Relaxed structures: InScN2

Biaxial strain was applied to InScN2 in the (0001) plane. Positive strain is tensile. The atoms and the rest of the lattice relaxed, so that the only stress is the imposed one.

InScN2 (P3m1), +1% biaxial strain in the (0001) plane, relaxed in PBEsol (VASP):
{"group": "P3m1", "cell": {"a": 3.571, "c": 5.383}, "sites": [["In", "1b", "1/3", "2/3", 0.4944], ["N", "1a", 0, 0, 0.3775], ["N", "1b", "1/3", "2/3", 0.8999], ["Sc", "1a", 0, 0, 0.9882]]}

InScN2 (P3m1), +2% biaxial strain in the (0001) plane, relaxed in PBEsol (VASP):
{"group": "P3m1", "cell": {"a": 3.606, "c": 5.288}, "sites": [["In", "1b", "1/3", "2/3", 0.49], ["N", "1a", 0, 0, 0.3815], ["N", "1b", "1/3", "2/3", 0.904], ["Sc", "1a", 0, 0, 0.9845]]}

InScN2 (P3m1), +2% biaxial strain in the (0001) plane, other dimensions held, relaxed in PBEsol (VASP):
{"group": "P3m1", "cell": {"a": 3.606, "c": 5.461}, "sites": [["In", "1b", "1/3", "2/3", 0.4956], ["N", "1a", 0, 0, 0.3761], ["N", "1b", "1/3", "2/3", 0.8988], ["Sc", "1a", 0, 0, 0.9895]]}
